Monoclinic CuCdS2 from first principles

CuCdS2 was derived from CuZnS2 (P-1; itself made from CuO by substitution) by replacing Zn by Cd.

The geometry is from PBEsol (VASP, 500 eV cutoff) under symmetry constraints. Values from the machine-learned potential PET-OMAD-S follow a separate relaxation.

Computing times, on virtual CPUs of a shared server
Method | k-points | One run
PBEsol (VASP) | 13×13×13 | 3.4 min on 6 CPUs
PET-OMAD-S | n/a | under 1 s on 1 CPU
One run is the wall time to compute the 4-atom cell from scratch, at fixed geometry with those k-points, plus any analysis of its bands, orbitals and charges, which differs between methods.

The density of states is a broadened average over interpolated bands, and can be 20% or more from the value at the Fermi level itself. The formation energy's elemental references include the S8 molecule. The Fermi velocity is from interpolated bands, which at times puts it 10 to 20% too low.

data_CuCdS2
_symmetry_space_group_name_H-M 'C2/m'
_symmetry_Int_Tables_number 12
_cell_length_a 7.212
_cell_length_b 3.448
_cell_length_c 6.315
_cell_angle_alpha 90
_cell_angle_beta 109.47
_cell_angle_gamma 90
loop_
_atom_site_label
_atom_site_fract_x
_atom_site_fract_y
_atom_site_fract_z
S1 0.1362 0 0.2401
Cu1 0 0.5 0
Cd1 0 0.5 0.5

Formation energy (eV/atom): PBEsol gives −0.282, PET-OMAD-S gives −0.294
Volume per atom (Å³): PBEsol gives 18.51, PET-OMAD-S gives 18.59
Bulk modulus (GPa): PET-OMAD-S gives 57
Density of states at E_F (states/eV per atom): PBEsol gives 0.34
Highest phonon at Γ (cm⁻¹): PET-OMAD-S gives 319
Mean Fermi velocity (10⁵ m/s): PBEsol gives 5.4

It has no band gap in PBEsol, and the states at the Fermi level are mainly S p and Cu d.

At 0 K, local-orbital WC in the program SIESTA finds no imaginary vibration at the zone centre.